Relaxed structures: CsCdZn3As3

One point defect at a time was put into CsCdZn3As3: As vacancy (next to 2 Cd and 6 Zn); Cd interstitial. The perfect cell has 32 atoms. Its lattice was held, and the atoms relaxed.

A neutral As vacancy (next to 2 Cd and 6 Zn) in CsCdZn3As3 (Pmm2), 32-atom cell, relaxed in r2SCAN:
{"group": "Fmm2", "cell": {"a": 8.621, "b": 16.937, "c": 21.553}, "sites": [["As", "4a", 0, 0, 0.755], ["As", "8c", 0, 0.2476, 0.255], ["As", "16e", 0.2283, 0.124, 0.1148], ["As", "16e", 0.2492, 0.1191, 0.3855], ["Cd", "8c", 0, 0.096, 0.2022], ["Cd", "8c", 0, 0.1253, 0.6667], ["Cs", "4a", 0, 0, 0.502], ["Cs", "4a", 0, 0, 0.9991], ["Cs", "8c", 0, 0.2494, 0.4997], ["Zn", "8b", 0.25, 0.25, 0.1757], ["Zn", "8b", 0.25, 0.25, 0.3295], ["Zn", "8c", 0, 0.1226, 0.826], ["Zn", "8c", 0, 0.1315, 0.3309], ["Zn", "8d", 0.2185, 0, 0.3105], ["Zn", "8d", 0.24, 0, 0.6806]]}

A neutral As vacancy (next to 2 Cd and 6 Zn) in CsCdZn3As3 (Pmm2), 32-atom cell, relaxed in PBEsol:
{"group": "Fmm2", "cell": {"a": 8.569, "b": 16.843, "c": 20.993}, "sites": [["As", "4a", 0, 0, 0.7558], ["As", "8c", 0, 0.2473, 0.2549], ["As", "16e", 0.2272, 0.1243, 0.1124], ["As", "16e", 0.2493, 0.1183, 0.388], ["Cd", "8c", 0, 0.0949, 0.2016], ["Cd", "8c", 0, 0.1253, 0.6663], ["Cs", "4a", 0, 0, 0.5024], ["Cs", "4a", 0, 0, 0.9991], ["Cs", "8c", 0, 0.2488, 0.499], ["Zn", "8b", 0.25, 0.25, 0.1761], ["Zn", "8b", 0.25, 0.25, 0.3308], ["Zn", "8c", 0, 0.1237, 0.8269], ["Zn", "8c", 0, 0.1297, 0.3313], ["Zn", "8d", 0.2144, 0, 0.3104], ["Zn", "8d", 0.238, 0, 0.6788]]}

A neutral Cd interstitial in CsCdZn3As3 (Pmm2), 32-atom cell, relaxed in r2SCAN:
{"group": "Fmm2", "cell": {"a": 8.621, "b": 16.937, "c": 21.553}, "sites": [["As", "4a", 0, 0, 0.0267], ["As", "4a", 0, 0, 0.2237], ["As", "4a", 0, 0, 0.5156], ["As", "4a", 0, 0, 0.7259], ["As", "8c", 0, 0.2494, 0.2343], ["As", "8c", 0, 0.2495, 0.0173], ["As", "16e", 0.2336, 0.1217, 0.8833], ["Cd", "4a", 0, 0, 0.3804], ["Cd", "8b", 0.25, 0.25, 0.3063], ["Cd", "8d", 0.2437, 0, 0.7942], ["Cs", "16e", 0.2474, 0.1278, 0.6241], ["Zn", "8b", 0.25, 0.25, 0.4549], ["Zn", "8c", 0, 0.123, 0.9572], ["Zn", "8c", 0, 0.1238, 0.2926], ["Zn", "8c", 0, 0.1247, 0.799], ["Zn", "8c", 0, 0.132, 0.4528], ["Zn", "8d", 0.2341, 0, 0.9631]]}

A neutral Cd interstitial in CsCdZn3As3 (Pmm2), 32-atom cell, relaxed in PBEsol:
{"group": "Fmm2", "cell": {"a": 8.569, "b": 16.843, "c": 20.993}, "sites": [["As", "4a", 0, 0, 0.0331], ["As", "4a", 0, 0, 0.2236], ["As", "4a", 0, 0, 0.5192], ["As", "4a", 0, 0, 0.7186], ["As", "8c", 0, 0.2489, 0.2308], ["As", "8c", 0, 0.2499, 0.0198], ["As", "16e", 0.2292, 0.1202, 0.883], ["Cd", "4a", 0, 0, 0.3801], ["Cd", "8b", 0.25, 0.25, 0.3052], ["Cd", "8d", 0.2394, 0, 0.7916], ["Cs", "16e", 0.2477, 0.1289, 0.6244], ["Zn", "8b", 0.25, 0.25, 0.4551], ["Zn", "8c", 0, 0.1217, 0.9611], ["Zn", "8c", 0, 0.1241, 0.7941], ["Zn", "8c", 0, 0.1252, 0.2937], ["Zn", "8c", 0, 0.1317, 0.4527], ["Zn", "8d", 0.2342, 0, 0.9665]]}
